Crystal record: Na3GdCl6 (R-3)

The starting structure is Materials Project mp-33554.

Method
VASP relaxed the atoms and the lattice in PBE+U, with PBE PAW potentials (Na_pv, Cl, Gd), a 520 eV cutoff, Gaussian smearing of 0.05 eV, U = 6 eV on Gd f and 4×4×4 k-points along the computed cell's own vectors. The spins are collinear and spin–orbit coupling is left out, so no moment has an orbital part. An atom's moment is the part within a sphere round it, so the atoms' moments needn't add up to the cell's. In a test, a search of spin orders like the one below ended with antiparallel spins for three in four known antiferromagnets, and with parallel ones for seven in eight ferromagnets.

Computing times, on virtual CPUs of a shared Intel Xeon server
Method | k-points | Work | Runs | Total CPU time
PBE+U (VASP) | 4×4×4 | 1 cell of 10 atoms, relaxed | 6 | 6.3 h
A total includes any relaxation, mostly from another method's geometry, and further runs for band edges, spin states, other properties or references, whose cells and meshes can differ.

The PBE+U formation energy is against the pure elements, each relaxed by the same method. It includes the fitted corrections of Wang et al. (2021) that the Materials Project uses: −0.614 eV for each Cl. In a test on known compounds, such values lay typically 0.05 eV per atom from measured enthalpies, and over 0.18 in one case of ten. It doesn't show whether the crystal is stable against other compounds.

Results
Property | Method and value
Net spin moment of the 10-atom cell | PBE+U gives 7.00 μB
Formation energy | PBE+U gives −2.391 eV/atom
Volume | PBE+U gives 28.04 Å³ per atom

In PBE+U the state given has parallel spins, and a gap at the computed k-points. Its spins started with sizes of 7 μB on Gd. The crystal was first relaxed from a start with parallel spins, and two other patterns of signs were then tried at that geometry. The first state is the one given. The nearest other had antiparallel spins that cancel, and lay within 1 meV per atom of Gd of it, above or below. So small a difference leaves the true order open. The relaxation kept the symmetry of the atoms and their starting spins. Any distortions of under 0.02 Å were then averaged out.

Structure
The crystal is trigonal, R-3 (No. 148, hexagonal axes), with a = 7.127 Å, c = 19.120 Å. These and the sites are of the conventional cell, and the computed one has 10 atoms.

Element | Site | Position | Spin moment in PBE+U (μB)
Na | 6c | 0, 0, 0.1971 | 0.00
Na | 3b | 0, 0, 1/2 | 0.00
Cl | 18f | 0.3789, 0.0257, 0.2468 | −0.01
Gd | 3a | 0, 0, 0 | 6.85